Trigonal CsIrSe2 from first principles

This crystal was built from KIrSe2 (R3m) by replacing K by Cs.

VASP relaxed the cell in r2SCAN, with PBE PAW potentials (Se, Cs_sv, Ir), a 450 eV cutoff, Gaussian smearing of 0.02 eV. That geometry also served for the hybrid HSE06 (VASP).

Computing times, on virtual CPUs of a shared AMD EPYC server
Method | k-points | One run
r2SCAN (VASP) | 8×8×8 | not given
rSCAN (GPAW) | 8×8×8 | 15 min on 2 CPUs
MGGAC (VASP) | 8×8×8 | not given
M11 (VASP) | 5×5×5 | not given
HSE06 (VASP) | 5×5×5 | not given
RPA@r2SCAN (VASP) | n/a | not given
One run is the wall time to compute the 4-atom cell from scratch, at fixed geometry with those k-points, plus any analysis of its bands, orbitals and charges, which differs between methods. The RPA's time for a cell covers about twenty starts of its program, on the primitive cell and several k-meshes, which count as one run.

Spin-orbit coupling is left out of the properties listed below, though the crystal holds Ir. For the thermal conductivity, force constants were fitted to randomly displaced supercells, with k-meshes of their own, for the phonons' Boltzmann equation with three-phonon, four-phonon and isotope scattering. The crystal is perfect, ordered and at its 0 K volume, and conduction and scattering by electrons are left out. With r2SCAN or PBEsol, half of about 90 measured crystals came within a fifth and nine in ten within a factor of 2, not counting the softest and most anharmonic, for which no value is given. Where no program gave Born charges under r2SCAN, PBEsol's were used, which in eleven tests changed a value by up to 4%. A learned potential lacks long-range dipole forces, and is typically 10 to 25% from DFT.

The crystal is trigonal, R3m (No. 160, hexagonal axes), with a = 3.918 Å, c = 23.195 Å. Its sites are Cs 3a (0, 0, 0.9998); Se 3a (0, 0, 0.5525), 3a (0, 0, 0.7849); Ir 3a (0, 0, 0.1692).

Band gap (eV): r2SCAN gives 1.33, HSE06 gives 2.02
Formation energy (eV/atom): r2SCAN gives −0.727
Volume per atom (Å³): r2SCAN gives 25.70
Mean lattice thermal conductivity at 300 K (W/(m K)): r2SCAN gives 7.32

In r2SCAN the gap is indirect; the valence edge is mainly Ir d and Se p; the conduction edge is mainly Ir d. M11 typically makes a semiconductor's gap 4.2 eV too wide. The hybrid M11 in the program VASP disagrees on the band gap, giving 6.40 eV. The machine-learned potential PET-OMat-S disagrees on the mean lattice thermal conductivity at 300 K, giving 4.35 W/(m K).

At 0 K, r2SCAN finds no imaginary vibration at the zone centre. The RPA's numerical error is about 5 meV per atom in a crystal with a clear gap and 15 in one without, or at times three times that, so it doesn't resolve smaller differences. In RPA@r2SCAN (VASP), at the r2SCAN geometry, this crystal's formation energy from the elements is −0.729 eV/atom.